Relaxed structures: Ni2Cu3Al2

Biaxial strain was applied to Ni2Cu3Al2 in the (0001) plane. Positive strain is tensile. The atoms and the rest of the lattice relaxed, so that the only stress is the imposed one.

Ni2Cu3Al2 (R3m), -1% biaxial strain in the (0001) plane, relaxed in PBEsol (Quantum ESPRESSO) (doubtful):
{"group": "R3m", "cell": {"a": 2.601, "c": 42.063}, "sites": [["Al", "3a", 0, 0, 0.4271], ["Al", "3a", 0, 0, 0.5699], ["Cu", "3a", 0, 0, 0.0009], ["Cu", "3a", 0, 0, 0.1432], ["Cu", "3a", 0, 0, 0.2861], ["Ni", "3a", 0, 0, 0.715], ["Ni", "3a", 0, 0, 0.8578]]}

Ni2Cu3Al2 (R3m), -2% biaxial strain in the (0001) plane, relaxed in PBEsol (Quantum ESPRESSO) (doubtful):
{"group": "R3m", "cell": {"a": 2.575, "c": 42.336}, "sites": [["Al", "3a", 0, 0, 0.4301], ["Al", "3a", 0, 0, 0.5729], ["Cu", "3a", 0, 0, 0.714], ["Cu", "3a", 0, 0, 0.8568], ["Cu", "3a", 0, 0, 0.9991], ["Ni", "3a", 0, 0, 0.1422], ["Ni", "3a", 0, 0, 0.285]]}

Ni2Cu3Al2 (R3m), -3% biaxial strain in the (0001) plane, relaxed in PBEsol (Quantum ESPRESSO) (doubtful):
{"group": "R3m", "cell": {"a": 2.549, "c": 42.624}, "sites": [["Al", "3a", 0, 0, 0.4301], ["Al", "3a", 0, 0, 0.5729], ["Cu", "3a", 0, 0, 0.714], ["Cu", "3a", 0, 0, 0.8568], ["Cu", "3a", 0, 0, 0.9991], ["Ni", "3a", 0, 0, 0.1422], ["Ni", "3a", 0, 0, 0.285]]}

Ni2Cu3Al2 (R3m), -3% biaxial strain in the (0001) plane, other dimensions held, relaxed in PBEsol (Quantum ESPRESSO) (doubtful):
{"group": "R3m", "cell": {"a": 2.549, "c": 41.768}, "sites": [["Al", "3a", 0, 0, 0.4299], ["Al", "3a", 0, 0, 0.5728], ["Cu", "3a", 0, 0, 0.714], ["Cu", "3a", 0, 0, 0.8568], ["Cu", "3a", 0, 0, 0.9992], ["Ni", "3a", 0, 0, 0.1423], ["Ni", "3a", 0, 0, 0.285]]}
